Relaxed structures: Zn3Se2Te

Biaxial strain was applied to Zn3Se2Te in the (001) plane. Positive strain is tensile. The atoms and the rest of the lattice relaxed, so that the only stress is the imposed one.

Zn3Se2Te (Imm2), -3% biaxial strain in the (001) plane, relaxed in r2SCAN:
{"group": "Imm2", "cell": {"a": 3.996, "b": 11.973, "c": 5.997}, "sites": [["Se", "4d", 0, 0.1688, 0.2505], ["Te", "2b", 0, 0.5, 0.2486], ["Zn", "2a", 0, 0, 0.0238], ["Zn", "4d", 0, 0.3251, 0.9883]]}

Zn3Se2Te (Imm2), -3% biaxial strain in the (001) plane, relaxed in PBEsol:
{"group": "Imm2", "cell": {"a": 3.97, "b": 11.894, "c": 5.964}, "sites": [["Se", "4d", 0, 0.1689, 0.2506], ["Te", "2b", 0, 0.5, 0.2485], ["Zn", "2a", 0, 0, 0.0239], ["Zn", "4d", 0, 0.3251, 0.9882]]}

Zn3Se2Te (Imm2), -1.5% biaxial strain in the (001) plane, relaxed in r2SCAN:
{"group": "Imm2", "cell": {"a": 4.058, "b": 12.158, "c": 5.9}, "sites": [["Se", "4d", 0, 0.1687, 0.2505], ["Te", "2b", 0, 0.5, 0.2485], ["Zn", "2a", 0, 0, 0.0239], ["Zn", "4d", 0, 0.3251, 0.9883]]}

Zn3Se2Te (Imm2), -1.5% biaxial strain in the (001) plane, relaxed in PBEsol:
{"group": "Imm2", "cell": {"a": 4.031, "b": 12.078, "c": 5.865}, "sites": [["Se", "4d", 0, 0.1687, 0.2506], ["Te", "2b", 0, 0.5, 0.2483], ["Zn", "2a", 0, 0, 0.0239], ["Zn", "4d", 0, 0.3251, 0.9882]]}

Zn3Se2Te (Imm2), +1.5% biaxial strain in the (001) plane, relaxed in r2SCAN:
{"group": "Imm2", "cell": {"a": 4.181, "b": 12.529, "c": 5.7}, "sites": [["Se", "4d", 0, 0.1685, 0.2507], ["Te", "2b", 0, 0.5, 0.2481], ["Zn", "2a", 0, 0, 0.0238], ["Zn", "4d", 0, 0.3249, 0.9884]]}

Zn3Se2Te (Imm2), +1.5% biaxial strain in the (001) plane, relaxed in PBEsol:
{"group": "Imm2", "cell": {"a": 4.154, "b": 12.446, "c": 5.661}, "sites": [["Se", "4d", 0, 0.1684, 0.2509], ["Te", "2b", 0, 0.5, 0.2478], ["Zn", "2a", 0, 0, 0.0238], ["Zn", "4d", 0, 0.3249, 0.9883]]}

Zn3Se2Te (Imm2), +3% biaxial strain in the (001) plane, relaxed in r2SCAN:
{"group": "Imm2", "cell": {"a": 4.243, "b": 12.714, "c": 5.596}, "sites": [["Se", "4d", 0, 0.1684, 0.2508], ["Te", "2b", 0, 0.5, 0.2478], ["Zn", "2a", 0, 0, 0.0236], ["Zn", "4d", 0, 0.3248, 0.9885]]}

Zn3Se2Te (Imm2), +3% biaxial strain in the (001) plane, relaxed in PBEsol:
{"group": "Imm2", "cell": {"a": 4.216, "b": 12.63, "c": 5.555}, "sites": [["Se", "4d", 0, 0.1683, 0.749], ["Te", "2b", 0, 0.5, 0.7525], ["Zn", "2a", 0, 0, 0.9764], ["Zn", "4d", 0, 0.3248, 0.0116]]}

Zn3Se2Te (Imm2), +3% biaxial strain in the (001) plane, other dimensions held, relaxed in r2SCAN:
{"group": "Imm2", "cell": {"a": 4.243, "b": 12.714, "c": 5.802}, "sites": [["Se", "4d", 0, 0.1685, 0.2504], ["Te", "2b", 0, 0.5, 0.2485], ["Zn", "2a", 0, 0, 0.0228], ["Zn", "4d", 0, 0.3249, 0.989]]}

Zn3Se2Te (Imm2), +3% biaxial strain in the (001) plane, other dimensions held, relaxed in PBEsol:
{"group": "Imm2", "cell": {"a": 4.216, "b": 12.63, "c": 5.764}, "sites": [["Se", "4d", 0, 0.1684, 0.2505], ["Te", "2b", 0, 0.5, 0.2483], ["Zn", "2a", 0, 0, 0.0228], ["Zn", "4d", 0, 0.325, 0.989]]}
